Relaxed structures: LiScSi2O6

In LiScSi2O6, one O atom in 24 (4-fold site) was replaced by N, P or S. All runs used one cell of 40 atoms, in which the atoms and the lattice relaxed.

LiScSi2O6 (C2/c), relaxed in HSE06:
{"group": "C2/c", "cell": {"a": 9.805, "b": 9.005, "c": 5.366, "beta": 110.64}, "sites": [["Li", "4e", 0, 0.2571, 0.75], ["O", "8f", 0.1209, 0.4163, 0.6578], ["O", "8f", 0.1269, 0.2471, 0.1499], ["O", "8f", 0.1469, 0.0091, 0.446], ["Sc", "4e", 0, 0.3925, 0.25], ["Si", "8f", 0.2005, 0.0864, 0.2214]]}

LiScSi2O6 (C2/c), relaxed in PBEsol:
{"group": "C2/c", "cell": {"a": 9.779, "b": 8.979, "c": 5.364, "beta": 110.3}, "sites": [["Li", "4e", 0, 0.2544, 0.75], ["O", "8f", 0.1201, 0.416, 0.657], ["O", "8f", 0.1281, 0.2497, 0.1507], ["O", "8f", 0.1443, 0.0103, 0.4483], ["Sc", "4e", 0, 0.3939, 0.25], ["Si", "8f", 0.2005, 0.087, 0.2236]]}

LiScSi2O6 (C2/c), relaxed in r2SCAN:
{"group": "C2/c", "cell": {"a": 9.78, "b": 8.988, "c": 5.359, "beta": 110.35}, "sites": [["Li", "4e", 0, 0.2547, 0.75], ["O", "8f", 0.1212, 0.416, 0.6582], ["O", "8f", 0.1279, 0.2483, 0.1497], ["O", "8f", 0.1454, 0.0105, 0.4484], ["Sc", "4e", 0, 0.3935, 0.25], ["Si", "8f", 0.2001, 0.0866, 0.2226]]}

LiScSi2O6 (C2/c), relaxed in r2SCAN+D3(BJ)-ATM:
{"group": "C2/c", "cell": {"a": 9.738, "b": 8.961, "c": 5.345, "beta": 110.24}, "sites": [["Li", "4e", 0, 0.2545, 0.75], ["O", "8f", 0.1213, 0.4159, 0.6583], ["O", "8f", 0.1279, 0.2489, 0.1475], ["O", "8f", 0.1444, 0.0125, 0.4506], ["Sc", "4e", 0, 0.394, 0.25], ["Si", "8f", 0.1996, 0.0867, 0.2229]]}

LiScSi2O6 (C2/c), relaxed in r2SCAN0:
{"group": "C2/c", "cell": {"a": 9.719, "b": 8.953, "c": 5.336, "beta": 110.42}, "sites": [["Li", "4e", 0, 0.2558, 0.75], ["O", "8f", 0.1214, 0.4165, 0.6585], ["O", "8f", 0.1275, 0.2478, 0.1484], ["O", "8f", 0.1458, 0.0111, 0.4485], ["Sc", "4e", 0, 0.3939, 0.25], ["Si", "8f", 0.1996, 0.0865, 0.2216]]}

N substituting for O (4-fold site) in LiScSi2O6 (C2/c), 1 in 24, spin-polarized, relaxed in HSE06:
40
Lattice="3.0645 -4.4994 5.0114 3.0472 4.512 5.0332 -6.8119 -4.4802 5.015" pbc="T T T"
O 0.631 -0.098 2.253
Si 0.64 0.797 3.616
Li -1.382 -2.316 3.754
O -2.779 -3.703 4.197
O 2.09 -2.255 4.216
O 2.169 0.777 4.218
O -0.306 0.137 4.767
O 1.513 -4.464 5.377
O -0.909 -2.192 5.748
N -0.941 -5.187 5.793
Si -5.243 -5.254 6.119
Si -0.306 -0.755 6.125
Sc -2.35 -3.506 6.242
Li 2.58 -2.195 6.245
Sc 2.606 0.967 6.27
Si 0.624 -5.268 6.49
O -3.714 -5.248 6.712
O 1.226 -0.742 6.709
O -3.795 -2.194 6.764
O 1.223 2.299 6.806
O -1.254 -0.08 7.269
O 0.609 -4.496 7.929
O -1.858 -6.772 8.21
O 3.092 -2.275 8.229
O -1.906 -3.746 8.309
O 3.014 0.747 8.342
Si -1.253 0.812 8.633
Sc -3.273 -5.443 8.752
Li -3.278 -2.285 8.769
Sc 1.638 -0.985 8.757
Si -0.398 -3.712 8.941
Si 4.53 0.802 8.961
O 0.177 -2.248 9.244
O -2.204 0.139 9.78
O -0.404 -4.441 10.403
O -2.852 -5.232 10.815
O -2.777 -2.19 10.779
Li 0.462 -2.36 11.265
Si -1.347 -5.253 11.466
O -1.346 -4.447 12.882

N substituting for O (4-fold site) in LiScSi2O6 (C2/c), 1 in 24, spin-polarized, relaxed in PBEsol:
40
Lattice="3.0707 -4.4834 5.0258 3.0504 4.4981 5.0515 -6.7739 -4.4608 5.0009" pbc="T T T"
O 0.6 -0.117 2.277
Si 0.642 0.802 3.636
Li -1.364 -2.275 3.748
O -2.744 -3.687 4.193
O 2.092 -2.229 4.224
O 2.182 0.772 4.23
O -0.322 0.162 4.795
O 1.531 -4.451 5.387
O -0.875 -2.204 5.75
Si -5.214 -5.231 6.122
Si -0.287 -0.755 6.148
Sc -2.318 -3.508 6.239
Li 2.591 -2.208 6.262
Sc 2.617 0.951 6.281
Si 0.623 -5.265 6.495
O -3.676 -5.226 6.712
O 1.253 -0.741 6.725
O -3.773 -2.211 6.753
O 1.221 2.26 6.81
O -1.259 -0.103 7.299
O 0.656 -4.492 7.945
O -1.807 -6.72 8.203
O 3.121 -2.24 8.248
O -1.88 -3.726 8.309
O 3.023 0.755 8.352
Si -1.225 0.818 8.652
Sc -3.235 -5.405 8.751
Li -3.239 -2.247 8.761
Sc 1.665 -0.959 8.781
Si -0.365 -3.693 8.944
Si 4.541 0.804 8.98
O 0.197 -2.211 9.24
O -2.199 0.176 9.809
O -0.343 -4.414 10.42
O -2.814 -5.211 10.813
O -2.729 -2.192 10.778
N 2.113 -0.683 10.849
Li 0.525 -2.347 11.275
Si -1.305 -5.238 11.471
O -1.276 -4.436 12.9

N substituting for O (4-fold site) in LiScSi2O6 (C2/c), 1 in 24, spin-polarized, relaxed in r2SCAN:
40
Lattice="3.0678 -4.4896 5.0219 3.0501 4.5044 5.0459 -6.7773 -4.4699 5.0004" pbc="T T T"
O 0.613 -0.114 2.272
Si 0.639 0.799 3.628
Li -1.364 -2.29 3.752
O -2.759 -3.695 4.189
O 2.084 -2.241 4.225
O 2.171 0.778 4.225
O -0.314 0.156 4.787
O 1.537 -4.471 5.37
O -0.881 -2.196 5.747
Si -5.218 -5.242 6.116
Si -0.295 -0.753 6.137
Sc -2.326 -3.508 6.239
Li 2.587 -2.209 6.256
Sc 2.614 0.956 6.28
Si 0.639 -5.261 6.49
O -3.687 -5.236 6.706
O 1.238 -0.743 6.716
O -3.778 -2.202 6.76
O 1.226 2.282 6.818
O -1.253 -0.095 7.288
O 0.647 -4.471 7.922
O -1.816 -6.744 8.206
O 3.113 -2.258 8.239
O -1.877 -3.732 8.31
O 3.028 0.75 8.357
Si -1.232 0.814 8.643
Sc -3.241 -5.419 8.75
Li -3.242 -2.257 8.764
Sc 1.655 -0.97 8.771
Si -0.367 -3.7 8.939
Si 4.544 0.803 8.972
O 0.187 -2.228 9.25
O -2.192 0.161 9.798
O -0.355 -4.446 10.395
O -2.814 -5.222 10.815
O -2.731 -2.191 10.777
N 2.125 -0.685 10.845
Li 0.508 -2.357 11.274
Si -1.308 -5.243 11.463
O -1.289 -4.423 12.875

N substituting for O (4-fold site) in LiScSi2O6 (C2/c), 1 in 24, spin-polarized, relaxed in r2SCAN+D3(BJ)-ATM:
40
Lattice="3.0577 -4.4758 5.0154 3.0402 4.4918 5.0406 -6.7421 -4.4562 4.9861" pbc="T T T"
O 0.597 -0.132 2.283
Si 0.632 0.798 3.626
Li -1.353 -2.283 3.745
O -2.744 -3.684 4.179
O 2.072 -2.227 4.23
O 2.162 0.776 4.22
O -0.324 0.176 4.793
O 1.551 -4.478 5.348
O -0.869 -2.194 5.725
Si -5.197 -5.225 6.104
Si -0.297 -0.751 6.129
Sc -2.313 -3.501 6.226
Li 2.581 -2.203 6.247
Sc 2.606 0.949 6.272
Si 0.648 -5.247 6.476
O -3.667 -5.219 6.691
O 1.236 -0.742 6.705
O -3.762 -2.202 6.759
O 1.22 2.27 6.819
O -1.256 -0.115 7.289
O 0.668 -4.433 7.893
O -1.796 -6.718 8.177
O 3.11 -2.245 8.218
O -1.861 -3.719 8.293
O 3.022 0.748 8.346
Si -1.227 0.813 8.63
Sc -3.219 -5.398 8.732
Li -3.219 -2.249 8.746
Sc 1.654 -0.962 8.758
Si -0.352 -3.686 8.921
Si 4.537 0.803 8.958
O 0.187 -2.213 9.247
O -2.189 0.183 9.794
O -0.328 -4.456 10.361
O -2.708 -2.186 10.746
O -2.791 -5.206 10.793
N 2.125 -0.687 10.829
Li 0.521 -2.34 11.255
Si -1.286 -5.228 11.44
O -1.257 -4.387 12.837

N substituting for O (4-fold site) in LiScSi2O6 (C2/c), 1 in 24, spin-polarized, relaxed in r2SCAN0:
40
Lattice="3.044 -4.4732 4.9971 3.0273 4.4882 5.0208 -6.74 -4.4544 4.9843" pbc="T T T"
O 0.612 -0.115 2.262
Si 0.629 0.795 3.607
Li -1.357 -2.298 3.741
O -2.75 -3.689 4.174
O 2.063 -2.234 4.213
O 2.151 0.772 4.206
O -0.313 0.157 4.765
O 1.534 -4.47 5.333
O -0.885 -2.184 5.718
N -0.917 -5.167 5.775
Si -5.194 -5.224 6.091
Si -0.305 -0.75 6.105
Sc -2.324 -3.496 6.217
Li 2.565 -2.192 6.227
Sc 2.591 0.949 6.254
Si 0.645 -5.237 6.462
O -3.672 -5.212 6.679
O -3.763 -2.188 6.748
O 1.219 -0.736 6.686
O 1.218 2.283 6.802
O -1.249 -0.095 7.255
O 0.64 -4.427 7.87
O -1.818 -6.725 8.171
O 3.084 -2.255 8.196
O -1.872 -3.724 8.275
O 3.003 0.738 8.322
Si -1.237 0.809 8.602
Sc -3.231 -5.397 8.716
Li -3.228 -2.261 8.734
Sc 1.633 -0.966 8.729
Si -0.369 -3.687 8.9
Si 4.513 0.8 8.929
O 0.175 -2.224 9.224
O -2.184 0.157 9.755
O -0.362 -4.454 10.333
O -2.724 -2.182 10.731
O -2.806 -5.199 10.772
Li 0.486 -2.341 11.228
Si -1.307 -5.222 11.414
O -1.292 -4.384 12.803

P substituting for O (4-fold site) in LiScSi2O6 (C2/c), 1 in 24, spin-polarized, relaxed in HSE06:
40
Lattice="3.1988 -4.5118 5.0855 3.1314 4.4973 5.1132 -6.8545 -4.4381 4.9828" pbc="T T T"
O 0.681 -0.006 2.263
Si 0.682 0.837 3.671
Li -1.097 -2.32 3.89
O -2.737 -3.697 4.21
O 2.183 -2.308 4.285
O 2.206 0.859 4.314
O -0.242 0.052 4.762
O 1.722 -4.589 5.366
O -0.857 -2.169 5.881
Si -5.253 -5.195 6.139
Sc -2.35 -3.462 6.246
Si -0.245 -0.712 6.195
Li 2.731 -2.234 6.333
Sc 2.785 0.958 6.379
Si 0.971 -5.294 6.639
O -3.783 -2.117 6.697
O -3.746 -5.202 6.776
O 1.31 -0.689 6.751
O 1.733 2.437 7.147
O -1.159 0.038 7.324
O 0.774 -4.296 7.917
O -1.885 -3.758 8.29
O 3.192 -2.278 8.347
O 3.204 0.646 8.488
O -1.699 -6.691 8.551
Si -1.144 0.845 8.743
Sc -3.216 -5.439 8.794
Li -3.228 -2.206 8.794
Sc 1.678 -0.979 8.766
Si -0.361 -3.641 8.874
O 0.055 -2.121 9.127
Si 4.733 0.725 9.066
O -2.107 0.095 9.833
O -0.34 -4.333 10.378
O -2.766 -5.191 10.869
O -2.599 -2.191 10.89
Li -0.018 -2.467 11.095
P 2.13 -1.383 11.204
Si -1.233 -5.203 11.461
O -1.189 -4.376 12.874

P substituting for O (4-fold site) in LiScSi2O6 (C2/c), 1 in 24, spin-polarized, relaxed in PBEsol:
40
Lattice="3.2001 -4.4916 5.0889 3.13 4.4862 5.1263 -6.8144 -4.4148 4.9621" pbc="T T T"
O 0.642 0.008 2.26
Si 0.685 0.837 3.686
Li -1.071 -2.279 3.895
O -2.703 -3.67 4.202
O 2.175 -2.276 4.293
O 2.219 0.841 4.328
O -0.254 0.029 4.759
O 1.765 -4.607 5.329
O -0.821 -2.195 5.901
Si -5.23 -5.159 6.123
Sc -2.324 -3.466 6.242
Si -0.224 -0.722 6.212
Li 2.732 -2.244 6.355
Sc 2.788 0.95 6.395
Si 0.974 -5.276 6.612
O -3.762 -2.129 6.699
O -3.72 -5.16 6.773
O 1.336 -0.684 6.767
O 1.739 2.423 7.158
O -1.163 0.038 7.323
O 0.824 -4.222 7.869
O -1.866 -3.724 8.282
O 3.22 -2.234 8.382
O -1.659 -6.623 8.518
O 3.208 0.654 8.492
Si -1.116 0.864 8.738
Sc -3.195 -5.382 8.79
Si -0.327 -3.606 8.849
Li -3.175 -2.17 8.784
Sc 1.7 -0.955 8.799
O 0.06 -2.073 9.136
Si 4.747 0.734 9.06
O -2.108 0.132 9.827
O -0.276 -4.339 10.341
O -2.734 -5.168 10.855
O -2.543 -2.187 10.883
Li -0.049 -2.48 11.132
P 2.124 -1.399 11.232
Si -1.19 -5.183 11.435
O -1.113 -4.304 12.829

P substituting for O (4-fold site) in LiScSi2O6 (C2/c), 1 in 24, spin-polarized, relaxed in r2SCAN:
40
Lattice="3.1964 -4.5045 5.0935 3.1324 4.4895 5.1188 -6.8259 -4.4343 4.9729" pbc="T T T"
O 0.667 -0.007 2.262
Si 0.68 0.831 3.675
Li -1.079 -2.296 3.898
O -2.728 -3.687 4.202
O 2.162 -2.288 4.292
O 2.205 0.852 4.32
O -0.251 0.035 4.756
O 1.754 -4.597 5.35
O -0.833 -2.186 5.892
Si -5.231 -5.193 6.133
Sc -2.334 -3.475 6.245
Si -0.239 -0.719 6.199
Li 2.732 -2.252 6.345
Sc 2.786 0.949 6.392
Si 0.988 -5.28 6.631
O -3.769 -2.129 6.7
O -3.724 -5.187 6.772
O 1.315 -0.687 6.754
O 1.751 2.442 7.16
O -1.165 0.028 7.323
O 0.799 -4.251 7.889
O -1.865 -3.75 8.291
O 3.204 -2.267 8.364
O 3.21 0.642 8.499
O -1.692 -6.678 8.555
Si -1.136 0.84 8.742
Sc -3.205 -5.413 8.8
Li -3.188 -2.181 8.793
Sc 1.685 -0.969 8.78
Si -0.339 -3.629 8.87
O 0.052 -2.104 9.144
Si 4.742 0.728 9.066
O -2.103 0.086 9.829
O -0.299 -4.355 10.359
O -2.74 -5.19 10.873
O -2.551 -2.208 10.897
Li -0.014 -2.492 11.137
P 2.156 -1.405 11.206
Si -1.203 -5.202 11.454
O -1.141 -4.343 12.853

P substituting for O (4-fold site) in LiScSi2O6 (C2/c), 1 in 24, spin-polarized, relaxed in r2SCAN+D3(BJ)-ATM:
40
Lattice="3.1833 -4.4891 5.0836 3.1216 4.4753 5.1085 -6.7959 -4.4215 4.9599" pbc="T T T"
O 0.655 -0.009 2.255
Si 0.675 0.828 3.666
Li -1.069 -2.285 3.897
O -2.715 -3.672 4.19
O 2.146 -2.274 4.297
O 2.197 0.845 4.312
O -0.26 0.031 4.742
O 1.762 -4.602 5.326
O -0.823 -2.191 5.879
Si -5.212 -5.178 6.114
Sc -2.323 -3.473 6.232
Si -0.24 -0.721 6.185
Li 2.721 -2.247 6.336
Sc 2.774 0.943 6.382
Si 0.989 -5.261 6.614
O -3.753 -2.128 6.698
O 1.311 -0.684 6.74
O -3.71 -5.174 6.757
O 1.75 2.435 7.159
O -1.169 0.023 7.305
O 0.806 -4.211 7.855
O -1.857 -3.737 8.275
O 3.198 -2.252 8.345
O -1.682 -6.647 8.53
O 3.2 0.639 8.483
Si -1.132 0.84 8.719
Sc -3.197 -5.388 8.784
Si -0.332 -3.612 8.848
Li -3.166 -2.174 8.775
Sc 1.679 -0.963 8.766
Si 4.73 0.727 9.046
O 0.043 -2.087 9.134
O -2.102 0.094 9.806
O -0.28 -4.356 10.325
O -2.724 -5.176 10.852
O -2.533 -2.208 10.863
Li -0.019 -2.498 11.129
P 2.152 -1.413 11.184
Si -1.188 -5.186 11.427
O -1.118 -4.306 12.811

P substituting for O (4-fold site) in LiScSi2O6 (C2/c), 1 in 24, spin-polarized, relaxed in r2SCAN0:
40
Lattice="3.1736 -4.487 5.0708 3.11 4.4696 5.0938 -6.7894 -4.4172 4.9582" pbc="T T T"
O 0.667 -0.012 2.254
Si 0.672 0.828 3.655
Li -1.071 -2.292 3.885
O -2.717 -3.681 4.188
O 2.145 -2.284 4.277
O 2.188 0.844 4.298
O -0.249 0.042 4.737
O 1.735 -4.58 5.331
O -0.835 -2.172 5.863
Si -5.206 -5.173 6.11
Sc -2.327 -3.464 6.221
Si -0.247 -0.714 6.169
Li 2.713 -2.238 6.314
Sc 2.765 0.941 6.362
Si 0.986 -5.259 6.612
O -3.708 -5.164 6.745
O -3.749 -2.116 6.676
O 1.299 -0.678 6.723
O 1.745 2.435 7.136
O -1.159 0.027 7.295
O 0.783 -4.237 7.86
O -1.859 -3.742 8.258
O 3.177 -2.263 8.318
O -1.686 -6.654 8.531
O 3.185 0.631 8.462
Sc 1.666 -0.964 8.736
Si -1.14 0.835 8.705
Sc -3.194 -5.392 8.766
Si -0.344 -3.617 8.837
Li -3.174 -2.181 8.759
Si 4.708 0.72 9.03
O 0.043 -2.101 9.104
O -2.094 0.081 9.791
O -0.312 -4.335 10.319
O -2.731 -5.166 10.832
O -2.541 -2.201 10.852
Li -0.034 -2.474 11.076
P 2.142 -1.41 11.156
Si -1.203 -5.18 11.411
O -1.151 -4.33 12.804

S substituting for O (4-fold site) in LiScSi2O6 (C2/c), 1 in 24, relaxed in HSE06:
40
Lattice="3.1695 -4.5515 5.0847 3.098 4.4875 5.0712 -6.8637 -4.4727 5.0308" pbc="T T T"
O 0.652 -0.086 2.236
Si 0.657 0.806 3.609
Li -1.261 -2.374 3.844
O -2.781 -3.71 4.246
O 2.107 -2.264 4.252
O 2.173 0.84 4.259
O -0.289 0.1 4.744
O 1.66 -4.502 5.402
O -0.924 -2.17 5.84
Si -0.283 -0.73 6.142
Si -5.244 -5.305 6.185
Sc -2.417 -3.467 6.3
Li 2.688 -2.272 6.251
Sc 2.698 0.934 6.32
Si 0.894 -5.283 6.618
O -3.815 -2.102 6.708
O 1.259 -0.712 6.7
O -3.757 -5.175 6.821
O 1.541 2.392 7.006
O -1.215 0.076 7.248
O 0.691 -4.397 7.965
O 3.158 -2.353 8.24
O -1.92 -3.766 8.349
O 3.123 0.641 8.426
O -1.894 -6.89 8.566
Sc 1.691 -1.051 8.699
Sc -3.259 -5.471 8.799
Si -1.215 0.75 8.761
Si -0.393 -3.645 8.932
Li -3.229 -2.233 8.884
Si 4.644 0.75 9.021
O 0.079 -2.136 9.054
O -2.15 -0.102 9.788
O -0.359 -4.342 10.439
O -2.815 -5.229 10.872
O -2.683 -2.291 10.929
S 2.058 -1.197 11.092
Si -1.299 -5.224 11.487
Li 0.667 -3.043 11.647
O -1.262 -4.42 12.914

S substituting for O (4-fold site) in LiScSi2O6 (C2/c), 1 in 24, relaxed in PBEsol:
40
Lattice="3.1651 -4.5275 5.0995 3.1038 4.4717 5.0868 -6.8349 -4.4601 5.0235" pbc="T T T"
O 0.64 -0.091 2.239
Si 0.661 0.8 3.622
Li -1.238 -2.339 3.854
O -2.751 -3.698 4.246
O 2.086 -2.219 4.25
O 2.185 0.834 4.278
O -0.303 0.082 4.745
O 1.701 -4.482 5.394
O -0.901 -2.192 5.865
Si -5.212 -5.305 6.186
Si -0.274 -0.733 6.162
Sc -2.391 -3.476 6.304
Li 2.681 -2.284 6.272
Sc 2.701 0.92 6.338
Si 0.908 -5.25 6.613
O -3.801 -2.13 6.714
O 1.276 -0.712 6.719
O -3.714 -5.183 6.822
O 1.564 2.38 7.027
O -1.221 0.08 7.259
O 0.731 -4.328 7.951
O 3.168 -2.32 8.268
O -1.908 -3.743 8.352
O 3.127 0.637 8.441
O -1.873 -6.832 8.599
Sc 1.701 -1.028 8.725
Sc -3.243 -5.426 8.818
Si -1.19 0.75 8.779
Si -0.374 -3.614 8.935
Li -3.195 -2.198 8.883
Si 4.656 0.762 9.027
O 0.074 -2.089 9.09
O -2.141 -0.114 9.797
O -0.319 -4.346 10.433
O -2.801 -5.219 10.888
O -2.631 -2.322 10.946
S 2.078 -1.21 11.114
Si -1.273 -5.215 11.487
Li 0.596 -2.998 11.702
O -1.195 -4.378 12.909

S substituting for O (4-fold site) in LiScSi2O6 (C2/c), 1 in 24, relaxed in r2SCAN:
40
Lattice="3.1635 -4.5332 5.0952 3.1043 4.4779 5.0816 -6.8396 -4.4682 5.0223" pbc="T T T"
O 0.651 -0.098 2.242
Si 0.656 0.798 3.614
Li -1.238 -2.35 3.855
O -2.766 -3.704 4.237
O 2.085 -2.237 4.255
O 2.173 0.838 4.267
O -0.297 0.089 4.743
O 1.693 -4.495 5.393
O -0.904 -2.181 5.854
Si -5.22 -5.309 6.179
Si -0.282 -0.728 6.151
Sc -2.395 -3.481 6.299
Li 2.685 -2.283 6.264
Sc 2.703 0.926 6.335
Si 0.914 -5.255 6.617
O -3.803 -2.122 6.716
O 1.261 -0.709 6.708
O -3.729 -5.192 6.813
O 1.569 2.396 7.032
O -1.219 0.073 7.256
O 0.716 -4.335 7.944
O 3.163 -2.338 8.249
O -1.904 -3.753 8.352
O 3.135 0.638 8.443
O -1.878 -6.853 8.588
Sc 1.693 -1.036 8.714
Sc -3.25 -5.438 8.812
Si -1.198 0.749 8.767
Si -0.378 -3.626 8.935
Li -3.205 -2.206 8.874
Si 4.658 0.757 9.027
O 0.068 -2.109 9.09
O -2.136 -0.102 9.797
O -0.33 -4.358 10.427
O -2.796 -5.225 10.887
O -2.638 -2.311 10.931
S 2.095 -1.215 11.101
Si -1.274 -5.219 11.486
Li 0.603 -2.997 11.684
O -1.212 -4.386 12.903

S substituting for O (4-fold site) in LiScSi2O6 (C2/c), 1 in 24, relaxed in r2SCAN+D3(BJ)-ATM:
40
Lattice="3.1502 -4.5151 5.0875 3.0958 4.4615 5.0726 -6.8138 -4.4552 5.0121" pbc="T T T"
O 0.645 -0.104 2.238
Si 0.651 0.795 3.606
Li -1.227 -2.338 3.854
O -2.753 -3.692 4.226
O 2.07 -2.221 4.256
O 2.165 0.835 4.261
O -0.305 0.086 4.73
O 1.702 -4.491 5.376
O -0.896 -2.184 5.843
Si -0.285 -0.728 6.138
Si -5.201 -5.298 6.163
Sc -2.383 -3.48 6.287
Li 2.673 -2.276 6.255
Sc 2.693 0.918 6.327
Si 0.917 -5.234 6.605
O -3.789 -2.126 6.713
O 1.256 -0.707 6.695
O -3.711 -5.19 6.798
O 1.57 2.387 7.034
O -1.223 0.07 7.241
O 0.722 -4.295 7.917
O 3.155 -2.323 8.229
O -1.898 -3.74 8.336
O 3.127 0.633 8.43
O -1.869 -6.818 8.576
Sc 1.685 -1.027 8.701
Si -1.193 0.747 8.75
Sc -3.242 -5.412 8.802
Si -0.374 -3.609 8.919
Li -3.192 -2.197 8.853
Si 4.648 0.756 9.011
O 0.057 -2.09 9.087
O -2.133 -0.1 9.779
O -0.318 -4.355 10.4
O -2.785 -5.212 10.871
O -2.621 -2.316 10.902
S 2.096 -1.225 11.082
Si -1.263 -5.205 11.464
Li 0.569 -2.972 11.674
O -1.191 -4.357 12.87

S substituting for O (4-fold site) in LiScSi2O6 (C2/c), 1 in 24, relaxed in r2SCAN0:
40
Lattice="3.1423 -4.5172 5.0696 3.0822 4.4591 5.0543 -6.8027 -4.4509 5.0039" pbc="T T T"
O 0.645 -0.102 2.234
Si 0.647 0.797 3.593
Li -1.232 -2.348 3.838
O -2.755 -3.696 4.219
O 2.072 -2.236 4.241
O 2.156 0.83 4.243
O -0.295 0.099 4.724
O 1.675 -4.486 5.367
O -0.904 -2.168 5.819
Si -0.287 -0.726 6.117
Si -5.197 -5.287 6.151
Li 2.668 -2.268 6.232
Sc -2.388 -3.47 6.272
Sc 2.682 0.919 6.303
Si 0.911 -5.237 6.592
O -3.782 -2.106 6.688
O 1.247 -0.702 6.674
O -3.717 -5.162 6.784
O 1.559 2.388 7.004
O -1.215 0.067 7.223
O 0.703 -4.321 7.908
O 3.14 -2.332 8.201
O -1.897 -3.745 8.314
O 3.113 0.629 8.4
O -1.873 -6.834 8.545
Sc 1.677 -1.029 8.67
Si -1.2 0.743 8.724
Sc -3.237 -5.418 8.772
Li -3.19 -2.206 8.837
Si -0.38 -3.613 8.896
O 0.06 -2.105 9.041
Si 4.626 0.75 8.986
O -2.13 -0.097 9.755
O -0.337 -4.34 10.379
O -2.783 -5.201 10.835
O -2.632 -2.298 10.875
S 2.076 -1.218 11.05
Si -1.271 -5.198 11.436
Li 0.604 -3 11.631
O -1.219 -4.368 12.842
